Relaxed structures: Sr3IrN3

One point defect at a time was put into Sr3IrN3: Sr vacancy; Ir interstitial; O interstitial. The perfect cell has 28 atoms. Its lattice was held, and the atoms relaxed.

Sr3IrN3 (P63/m), relaxed in r2SCAN:
{"group": "P6_3/m", "cell": {"a": 7.685, "c": 5.296}, "sites": [["Ir", "2d", "1/3", "2/3", 0.75], ["N", "6h", 0.1056, 0.406, 0.75], ["Sr", "6h", 0.0971, 0.3632, 0.25]]}

Sr3IrN3 (P63/m), relaxed in PBEsol:
{"group": "P6_3/m", "cell": {"a": 7.612, "c": 5.248}, "sites": [["Ir", "2d", "1/3", "2/3", 0.75], ["N", "6h", 0.1027, 0.4059, 0.75], ["Sr", "6h", 0.0966, 0.3632, 0.25]]}

A neutral Sr vacancy in Sr3IrN3 (P63/m), 28-atom cell, relaxed in r2SCAN:
27
Lattice="7.685 0 0 -3.8425 6.6554 0 0 0 10.5929" pbc="T T T"
Ir 3.85 2.163 1.236
N 4.555 3.851 1.21
N 5.045 0.69 1.326
N 1.96 1.921 1.33
Sr -0.641 2.401 1.308
Sr 2.124 4.895 1.38
Sr -1.562 5.977 1.436
Sr 5.167 0.73 3.972
Sr 1.982 2.096 3.972
N -0.535 2.654 3.972
Ir -0.191 4.475 3.972
N 1.649 4.778 3.972
N -1.053 6.119 3.972
Sr -1.562 5.977 6.508
N 5.045 0.69 6.619
N 1.96 1.921 6.615
Sr -0.641 2.401 6.637
Sr 2.124 4.895 6.565
Ir 3.85 2.163 6.709
N 4.555 3.851 6.735
Sr 5.259 0.626 9.269
Sr 1.799 1.74 9.269
N -0.702 2.676 9.269
Sr 4.496 4.258 9.269
Ir 0.014 4.42 9.269
N 1.878 4.665 9.269
N -1.122 5.905 9.269

A neutral Sr vacancy in Sr3IrN3 (P63/m), 28-atom cell, relaxed in PBEsol:
27
Lattice="7.6123 0 0 -3.8062 6.5925 0 0 0 10.497" pbc="T T T"
Ir 3.809 2.138 1.223
N 4.536 3.815 1.203
N 4.992 0.668 1.311
N 1.931 1.923 1.312
Sr -0.642 2.378 1.297
Sr 2.112 4.845 1.367
Sr -1.545 5.92 1.427
Sr 5.119 0.72 3.936
Sr 1.944 2.055 3.936
N -0.546 2.623 3.936
Ir -0.187 4.438 3.936
N 1.643 4.732 3.936
N -1.041 6.089 3.936
Sr -1.545 5.92 6.445
Sr 2.112 4.845 6.506
N 4.992 0.668 6.562
N 1.931 1.923 6.561
Ir 3.809 2.138 6.65
Sr -0.642 2.378 6.576
N 4.536 3.815 6.67
Sr 5.209 0.617 9.185
Sr 1.773 1.719 9.185
N -0.713 2.649 9.185
Sr 4.46 4.22 9.185
Ir 0.019 4.379 9.185
N 1.874 4.614 9.185
N -1.105 5.866 9.185

A neutral Ir interstitial in Sr3IrN3 (P63/m), 28-atom cell, relaxed in r2SCAN:
{"group": "P-1", "cell": {"a": 7.685, "b": 7.685, "c": 10.593, "alpha": 90.0, "beta": 90.0, "gamma": 120.0}, "sites": [["Ir", "1e", 0.5, 0.5, 0], ["Ir", "2i", 0.3316, 0.1729, 0.3772], ["Ir", "2i", 0.346, 0.1685, 0.8631], ["N", "2i", 0.1013, 0.9087, 0.3725], ["N", "2i", 0.125, 0.909, 0.8683], ["N", "2i", 0.2835, 0.3821, 0.8713], ["N", "2i", 0.2925, 0.3958, 0.3764], ["N", "2i", 0.3964, 0.8158, 0.1336], ["N", "2i", 0.4105, 0.7996, 0.6241], ["Sr", "2i", 0.1023, 0.897, 0.1272], ["Sr", "2i", 0.1067, 0.8763, 0.6142], ["Sr", "2i", 0.18, 0.4261, 0.1544], ["Sr", "2i", 0.2626, 0.401, 0.6265], ["Sr", "2i", 0.3688, 0.7786, 0.38], ["Sr", "2i", 0.3828, 0.7779, 0.8745]]}

A neutral Ir interstitial in Sr3IrN3 (P63/m), 28-atom cell, relaxed in PBEsol:
{"group": "P-1", "cell": {"a": 7.612, "b": 7.612, "c": 10.497, "alpha": 90.0, "beta": 90.0, "gamma": 120.0}, "sites": [["Ir", "1f", 0.5, 0, 0.5], ["Ir", "2i", 0.3219, 0.6686, 0.3622], ["Ir", "2i", 0.3416, 0.6733, 0.877], ["N", "2i", 0.0782, 0.6826, 0.3672], ["N", "2i", 0.1089, 0.6992, 0.8757], ["N", "2i", 0.2852, 0.4077, 0.3671], ["N", "2i", 0.3087, 0.4085, 0.8722], ["N", "2i", 0.3965, 0.101, 0.1236], ["N", "2i", 0.3983, 0.1181, 0.6277], ["Sr", "2i", 0.0897, 0.7208, 0.1201], ["Sr", "2i", 0.1038, 0.7217, 0.6255], ["Sr", "2i", 0.2497, 0.0715, 0.346], ["Sr", "2i", 0.2699, 0.3762, 0.1145], ["Sr", "2i", 0.2973, 0.3994, 0.6262], ["Sr", "2i", 0.3613, 0.0988, 0.8728]]}

A neutral O interstitial in Sr3IrN3 (P63/m), 28-atom cell, relaxed in r2SCAN:
{"group": "P-3", "cell": {"a": 7.685, "c": 10.593}, "sites": [["Ir", "2d", "1/3", "2/3", 0.376], ["Ir", "2d", "1/3", "2/3", 0.8685], ["N", "6g", 0.1025, 0.4158, 0.871], ["N", "6g", 0.1084, 0.4047, 0.3735], ["O", "1a", 0, 0, 0], ["Sr", "6g", 0.0917, 0.3345, 0.1172], ["Sr", "6g", 0.0975, 0.3667, 0.6228]]}

A neutral O interstitial in Sr3IrN3 (P63/m), 28-atom cell, relaxed in PBEsol:
{"group": "P-3", "cell": {"a": 7.612, "c": 10.497}, "sites": [["Ir", "2d", "1/3", "2/3", 0.3752], ["Ir", "2d", "1/3", "2/3", 0.8692], ["N", "6g", 0.0996, 0.4156, 0.8714], ["N", "6g", 0.1048, 0.4051, 0.3735], ["O", "1a", 0, 0, 0], ["Sr", "6g", 0.0914, 0.3346, 0.1176], ["Sr", "6g", 0.0967, 0.3658, 0.6227]]}
